Computed properties of HfZr2Zn3Al6 (C2/m)

This crystal was built from HfZnAl2 (P4/mmm) by replacing 66.7% of the Hf by Zr in an ordered pattern.

The DFT code relaxed the cell in r2SCAN, with the DFT code's soft PAW datasets, plane waves to 500 eV, Gaussian smearing of 0.1 eV. A copy was also relaxed with PBEsol and the machine-learned potential PET-MAD-S 1.6.

Computing times, on virtual CPUs of a shared AMD EPYC server
Method | k-points | One run
r2SCAN | 7×7×5 | 82 s on 1 CPU
PBEsol | 7×7×5 | 62 s on 1 CPU
HSE03+SOC | 7×7×5 | 3.2 min on 16 CPUs
PET-MAD-S 1.6 | n/a | under 1 s on 1 CPU
One run is the wall time to compute the 12-atom cell from scratch, at fixed geometry with those k-points, plus any analysis of its bands, orbitals and charges, which differs between methods.

The density of states is a broadened average over interpolated bands, and can be 20% or more from the value at the Fermi level itself. The k-mesh alone can make changes of about 3% in the density of states, so its trend here is hardly resolved.

Property | r2SCAN | PBEsol | PET-MAD-S 1.6
Formation energy (eV/atom) | −0.488 | −0.465 | −0.477
Volume per atom (Å³) | 16.59 | 16.35 | 16.52
Bulk modulus (GPa) | n/a | 113 | 101
Density of states within 0.4 eV of E_F (states/eV per atom) | 0.25 | 0.27 | n/a
Shear modulus (GPa) | n/a | 84 | 71
Debye temperature from elasticity (K) | n/a | 481 | 444

It has no band gap in r2SCAN. It has none in HSE03+SOC either.

At 0 K, r2SCAN finds no imaginary vibration at the zone centre.

Monoclinic, C2/m (No. 12), with a = 9.870 Å, b = 5.753 Å, c = 7.011 Å, β = 90.7°
Al 4e (1/4, 1/4, 0), 8j (0.083, 0.250, 0.332)
Zn 4i (0.166, 0, 0.668), 2b (0, 1/2, 0)
Hf 2a (0, 0, 0)
Zr 4i (0.333, 0, 0.334)